Relaxed structures: La2AgSi

Films of La2AgSi with (010) faces were cut to different thicknesses. Each has the bulk's composition, and bare surfaces. Indices refer to the conventional cell of the ordered crystal (P21/m). The in-plane lattice was held at the bulk's, and all atoms relaxed.

La2AgSi (P21/m), relaxed in r2SCAN+rVV10:
{"group": "P2_1/m", "cell": {"a": 6.257, "b": 4.463, "c": 8.424, "beta": 111.58}, "sites": [["Ag", "2e", 0.3493, 0.25, 0.7207], ["La", "2e", 0.2066, 0.75, 0.4328], ["La", "2e", 0.2851, 0.25, 0.0805], ["Si", "2e", 0.1286, 0.75, 0.7939]]}

The (010) surface of La2AgSi (P21/m), 4.4 Å film, relaxed in r2SCAN:
8
Lattice="8.482 -0.0098 0 -2.3176 5.8546 0 0 0 15.1965" pbc="T T F"
La 3.79 0.597 5.809
Ag 2.516 3.641 6.482
La 5.592 3.972 7.11
Si 6.272 0.918 7.469
Si -0.107 4.927 7.728
La 0.573 1.873 8.086
Ag 3.649 2.204 8.714
La 2.374 5.248 9.388

The (010) surface of La2AgSi (P21/m), 4.4 Å film, relaxed in PBEsol:
8
Lattice="8.3105 -0.0002 0 -2.2643 5.7566 0 0 0 15.1965" pbc="T T F"
La 3.591 0.67 5.814
Ag 2.361 3.669 6.588
La 5.498 3.945 6.993
Si 6.097 0.931 7.399
Si -0.051 4.826 7.798
La 0.548 1.811 8.204
Ag 3.685 2.087 8.609
La 2.455 5.086 9.383

The (010) surface of La2AgSi (P21/m), 4.4 Å film, relaxed in r2SCAN+rVV10:
8
Lattice="8.432 -0.0064 0 -2.3016 5.8207 0 0 0 15.1965" pbc="T T F"
La 3.725 0.621 5.796
Ag 2.458 3.647 6.522
La 5.567 3.963 7.056
Si 6.213 0.92 7.446
Si -0.083 4.895 7.751
La 0.564 1.852 8.14
Ag 3.672 2.167 8.675
La 2.406 5.193 9.401

The (010) surface of La2AgSi (P21/m), 6.6 Å film, relaxed in r2SCAN:
12
Lattice="8.482 -0.0098 0 -2.3176 5.8546 0 0 0 17.3929" pbc="T T F"
Ag 1.015 3.604 6.32
La 3.28 0.981 6.426
La 6.179 4.245 6.557
Si 6.304 0.916 6.652
La -0.059 1.807 8.696
Ag 5.135 2.195 8.696
La 2.934 4.671 8.696
Si -0.395 5.265 8.696
Si 6.304 0.916 10.741
La 6.179 4.245 10.836
La 3.28 0.981 10.967
Ag 1.015 3.604 11.073

The (010) surface of La2AgSi (P21/m), 6.6 Å film, relaxed in PBEsol:
12
Lattice="8.3105 -0.0002 0 -2.2643 5.7566 0 0 0 17.3929" pbc="T T F"
Ag 0.956 3.595 6.416
La 3.176 1.013 6.461
La 6.054 4.173 6.564
Si 6.194 0.912 6.664
La -0.001 1.722 8.696
Ag 5.053 2.138 8.696
La 2.905 4.58 8.696
Si -0.341 5.105 8.696
Si 6.194 0.912 10.729
La 6.054 4.173 10.829
La 3.176 1.013 10.932
Ag 0.956 3.595 10.977

The (010) surface of La2AgSi (P21/m), 6.6 Å film, relaxed in r2SCAN+rVV10:
12
Lattice="8.432 -0.0064 0 -2.3016 5.8207 0 0 0 17.3929" pbc="T T F"
Ag 1.003 3.595 6.346
La 3.25 0.99 6.426
La 6.141 4.22 6.548
Si 6.274 0.912 6.649
La -0.046 1.789 8.696
Ag 5.108 2.181 8.696
La 2.925 4.64 8.696
Si -0.38 5.218 8.696
Si 6.274 0.912 10.744
La 6.141 4.22 10.845
La 3.25 0.99 10.967
Ag 1.003 3.595 11.047

The (010) surface of La2AgSi (P21/m), 8.8 Å film, relaxed in r2SCAN:
16
Lattice="8.482 -0.0098 0 -2.3176 5.8546 0 0 0 19.5894" pbc="T T F"
La 3.421 0.86 6.425
Ag 1.168 3.481 6.453
La 6.266 4.035 6.507
Si 6.429 0.686 6.629
Si -0.219 5.038 8.614
La 0.024 1.599 8.692
Ag 5.319 2.041 8.69
La 3.103 4.549 8.815
La 3.061 1.295 10.775
Ag 0.845 3.804 10.899
La 6.14 4.246 10.897
Si 6.384 0.807 10.975
Si -0.264 5.158 12.961
La -0.102 1.81 13.083
Ag 4.997 2.364 13.137
La 2.743 4.984 13.164

The (010) surface of La2AgSi (P21/m), 8.8 Å film, relaxed in PBEsol:
16
Lattice="8.3105 -0.0002 0 -2.2643 5.7566 0 0 0 19.5894" pbc="T T F"
La 3.341 0.894 6.497
La 6.143 3.958 6.534
Ag 1.13 3.465 6.562
Si 6.341 0.699 6.665
Si -0.172 4.896 8.626
La 0.078 1.54 8.743
Ag 5.254 1.966 8.718
La 3.093 4.454 8.85
La 2.953 1.303 10.739
La 5.968 4.216 10.846
Ag 0.792 3.79 10.872
Si 6.218 0.861 10.964
Si -0.294 5.057 12.925
Ag 4.916 2.292 13.027
La -0.097 1.799 13.056
La 2.705 4.862 13.093

The (010) surface of La2AgSi (P21/m), 8.8 Å film, relaxed in r2SCAN+rVV10:
16
Lattice="8.432 -0.0064 0 -2.3016 5.8207 0 0 0 19.5894" pbc="T T F"
La 3.401 0.865 6.431
Ag 1.169 3.466 6.493
La 6.232 4.001 6.501
Si 6.409 0.687 6.633
Si -0.203 4.989 8.611
La 0.041 1.579 8.709
Ag 5.298 2.017 8.697
La 3.104 4.515 8.83
La 3.027 1.299 10.759
Ag 0.832 3.797 10.892
La 6.09 4.235 10.88
Si 6.334 0.825 10.978
Si -0.278 5.127 12.956
La -0.101 1.814 13.089
Ag 4.961 2.348 13.097
La 2.73 4.949 13.158
